Computed properties of Ca2ZrSnP4 (P2/m)

Ca2ZrSnP4 was derived from Ca2ZrSnN4 (P2/m) by replacing N by P.

Method
VASP relaxed the cell in r2SCAN, with PBE PAW potentials (P, Ca_sv, Zr_sv, Sn_d), a 520 eV cutoff, Gaussian smearing of 0.1 eV. That geometry also served for the hybrid HSE06 (VASP). A copy was also relaxed with PBEsol (VASP) and the machine-learned potential MACE-MPA-0.

Computing times, on virtual CPUs of a shared AMD EPYC server
Method | k-points | One run
r2SCAN (VASP) | 7×12×7 | 3.3 min on 12 CPUs
PBEsol (VASP) | 7×12×7 | 3.4 min on 6 CPUs
revTPSS (VASP) | 7×12×7 | 10 min on 4 CPUs
HSE06 (VASP) | 6×12×6 | 2.2 h on 16 CPUs
MACE-MPA-0 | n/a | under 1 s on 1 CPU
One run is the wall time to compute the 8-atom cell from scratch, at fixed geometry with those k-points, plus any analysis of its bands, orbitals and charges, which differs between methods. HSE06 (VASP) takes its exact exchange from every second k-point along each axis.

The formation energy's elemental references include orthorhombic P. HSE06 tends to make a metal's bands too wide and its moments too large, so a GGA is often nearer to measurement. The density of states is a broadened average over interpolated bands, and can be 20% or more from the value at the Fermi level itself.

Properties
Formation energy (eV/atom): r2SCAN gives −0.975, PBEsol gives −0.859, MACE-MPA-0 gives −0.827
Volume per atom (Å³): r2SCAN gives 22.05, PBEsol gives 21.41, MACE-MPA-0 gives 22.05
Bulk modulus (GPa): MACE-MPA-0 gives 66
Density of states within 0.4 eV of E_F (states/eV per atom): r2SCAN gives 0.23, HSE06 gives 0.16, PBEsol gives 0.30

It has no band gap in r2SCAN, and the states at the Fermi level are mainly P p. It has none in HSE06 either. GAM in the program VASP disagrees on the formation energy, giving −0.383 eV/atom.

Stability
At 0 K, MACE-MPA-0 finds a vibration that is very soft or unstable.

Structure
Monoclinic, P2/m (No. 10), with a = 6.899 Å, b = 3.859 Å, c = 7.028 Å, β = 109.5°
P 2m (0.234, 0, 0.728), 2n (0.259, 1/2, 0.282)
Ca 1a (0, 0, 0), 1e (1/2, 1/2, 0)
Zr 1f (0, 1/2, 1/2)
Sn 1g (1/2, 0, 1/2)